Relaxed structures: Li2SrSiO4

One point defect at a time was put into Li2SrSiO4: Li vacancy; Si-on-Li antisite; O interstitial. The perfect cell has 32 atoms. Its lattice was held, and the atoms relaxed.

A neutral Li vacancy in Li2SrSiO4 (I-42m), 32-atom cell, spin-polarized, relaxed in r2SCAN (VASP):
{"group": "I-4", "cell": {"a": 7.312, "c": 13.331}, "sites": [["Li", "2a", 0, 0, 0], ["Li", "2b", 0, 0, 0.5], ["Li", "2c", 0, 0.5, 0.25], ["Li", "4e", 0, 0, 0.2451], ["Li", "4f", 0, 0.5, 0.0008], ["O", "8g", 0.0615, 0.7443, 0.451], ["O", "8g", 0.0639, 0.2531, 0.1935], ["O", "8g", 0.0709, 0.7507, 0.9468], ["O", "8g", 0.0727, 0.2245, 0.6927], ["Si", "8g", 0.2428, 0.746, 0.3782], ["Sr", "8g", 0.2403, 0.7416, 0.6306]]}

A neutral Li vacancy in Li2SrSiO4 (I-42m), 32-atom cell, spin-polarized, relaxed in PBEsol (VASP):
{"group": "I-4", "cell": {"a": 7.304, "c": 13.273}, "sites": [["Li", "2a", 0, 0, 0], ["Li", "2b", 0, 0, 0.5], ["Li", "2c", 0, 0.5, 0.25], ["Li", "4e", 0, 0, 0.2449], ["Li", "4f", 0, 0.5, 0.0015], ["O", "8g", 0.0599, 0.7449, 0.4515], ["O", "8g", 0.0622, 0.2534, 0.1936], ["O", "8g", 0.0695, 0.7509, 0.9474], ["O", "8g", 0.0717, 0.226, 0.6938], ["Si", "8g", 0.2427, 0.7465, 0.3781], ["Sr", "8g", 0.2392, 0.7411, 0.6307]]}

A neutral Si-on-Li antisite in Li2SrSiO4 (I-42m), 32-atom cell, spin-polarized, relaxed in r2SCAN (VASP):
32
Lattice="5.1705 -5.1705 0 -5.1705 -5.1705 0 5.1705 0 -6.6656" pbc="T T T"
O 8.309 -3.832 -5.834
O 3.655 -3.597 -5.772
O 1.579 -6.849 -5.699
O 6.942 -6.997 -5.571
Li 2.566 -5.188 -5.101
Si 5.435 -7.805 -5.011
Li 5.157 -2.61 -5.024
Li 7.676 -5.262 -4.872
O 0.918 -4.211 -4.368
O 5.975 -4.298 -4.337
O 4.235 -0.974 -4.301
O 3.665 -5.662 -3.734
Sr 2.55 -7.799 -3.435
Si -0.03 -5.202 -3.333
Si 5.071 -5.036 -3.191
Sr 2.719 -2.602 -3.182
O 0.946 -6.096 -2.388
O 6.094 -6.025 -2.366
O -0.979 -4.248 -2.424
O 4.432 -3.965 -2.12
Li 2.725 -5.274 -1.932
Li -0.032 -2.494 -1.853
Li -2.603 -5.164 -1.631
Li 0.094 -7.683 -1.418
O 1.521 -3.395 -1.145
O 1.739 -8.732 -0.953
O 3.533 -6.784 -0.95
O -1.685 -6.768 -0.856
Sr 0.116 -5.119 -0.07
Sr 5.113 -5.163 -0.015
Si -2.45 -2.668 -0.038
Si 2.474 -2.624 -0.044

A neutral Si-on-Li antisite in Li2SrSiO4 (I-42m), 32-atom cell, spin-polarized, relaxed in PBEsol (VASP):
32
Lattice="5.1648 -5.1648 0 -5.1648 -5.1648 0 5.1648 0 -6.6366" pbc="T T T"
O 3.203 -8.95 -5.754
O 1.573 -6.83 -5.674
O 3.652 -3.598 -5.733
O 6.934 -6.967 -5.54
Li 2.554 -5.175 -5.085
Si 5.384 -7.776 -5.008
Li 5.163 -2.608 -4.994
Li 7.672 -5.252 -4.858
O 0.905 -4.197 -4.367
O 5.985 -4.295 -4.331
O 4.216 -0.981 -4.286
O 3.658 -5.679 -3.738
Sr 2.546 -7.789 -3.401
Si -0.037 -5.193 -3.321
Si 5.068 -5.046 -3.188
Sr 2.703 -2.604 -3.181
O 0.948 -6.093 -2.375
O 6.096 -6.04 -2.354
O -0.983 -4.233 -2.398
O 4.412 -3.971 -2.114
Li 2.715 -5.256 -1.922
Li -0.024 -2.506 -1.834
Li -2.606 -5.171 -1.626
Li 0.085 -7.672 -1.421
O 1.549 -3.435 -1.125
O 1.725 -8.726 -0.952
O 3.537 -6.771 -0.954
O -1.677 -6.75 -0.872
Sr 0.095 -5.118 -0.072
Sr 5.112 -5.159 -0.02
Si -2.452 -2.66 -0.032
Si 2.491 -2.617 -0.034

A neutral O interstitial in Li2SrSiO4 (I-42m), 32-atom cell, relaxed in r2SCAN (VASP):
33
Lattice="5.1705 -5.1705 0 -5.1705 -5.1705 0 5.1705 0 -6.6656" pbc="T T T"
Sr 5.159 -5.079 -6.647
O 3.469 -8.636 -5.762
O 6.853 -6.641 -5.804
O 3.597 -3.381 -5.784
O 1.554 -6.767 -5.74
Li 2.599 -5.11 -5.158
Li 5.025 -7.569 -5.131
Li 7.736 -5.071 -5.004
Li 5.151 -2.531 -5.024
O 1.031 -3.821 -4.877
O -0.938 -6.069 -4.288
O 4.197 -6.026 -4.343
O 6.097 -4.149 -4.29
O 1.355 -4.708 -3.74
Si 5.137 -5.101 -3.357
Sr 2.548 -2.52 -3.393
Sr 2.521 -7.655 -3.347
Si -0.093 -5.326 -3.136
O 6.079 -6.069 -2.421
O -0.967 -4.17 -2.421
O 4.193 -4.167 -2.39
O 0.737 -6.279 -2.13
Li -2.656 -5.104 -1.658
Li 2.52 -5.092 -1.736
Li -0.036 -2.531 -1.71
Li -0.094 -7.82 -1.541
O 3.478 -6.767 -1.097
O 1.585 -3.47 -1.008
O 1.623 -8.69 -0.946
O -1.726 -6.708 -0.949
Si 2.569 -7.675 -0.06
Sr 5.09 -5.157 -0.058
Si 2.505 -2.523 -0.036

A neutral O interstitial in Li2SrSiO4 (I-42m), 32-atom cell, relaxed in PBEsol (VASP):
33
Lattice="5.1648 -5.1648 0 -5.1648 -5.1648 0 5.1648 0 -6.6366" pbc="T T T"
Sr 5.156 -5.074 -6.618
O 6.833 -6.633 -5.766
O 3.602 -3.39 -5.755
O 3.477 -8.634 -5.737
O 1.553 -6.751 -5.704
Li 5.028 -7.562 -5.104
Li 2.608 -5.113 -5.145
Li 7.729 -5.063 -4.986
Li 5.154 -2.535 -4.996
O 1.046 -3.819 -4.869
O 4.185 -6.024 -4.331
O 6.102 -4.139 -4.273
O 4.216 -0.909 -4.275
O 1.354 -4.699 -3.728
Sr 2.54 -2.522 -3.383
Sr 2.517 -7.64 -3.329
Si 5.131 -5.095 -3.34
Si -0.1 -5.319 -3.12
O 6.074 -6.074 -2.402
O -0.983 -4.155 -2.409
O 4.18 -4.154 -2.372
O 0.753 -6.264 -2.11
Li -2.662 -5.1 -1.666
Li 2.519 -5.078 -1.72
Li -0.047 -2.531 -1.7
Li -0.098 -7.805 -1.532
O 3.476 -6.75 -1.092
O 1.611 -8.687 -0.953
O -1.716 -6.691 -0.956
O 1.572 -3.47 -1.009
Si 2.562 -7.671 -0.056
Sr 5.09 -5.152 -0.056
Si 2.505 -2.518 -0.037
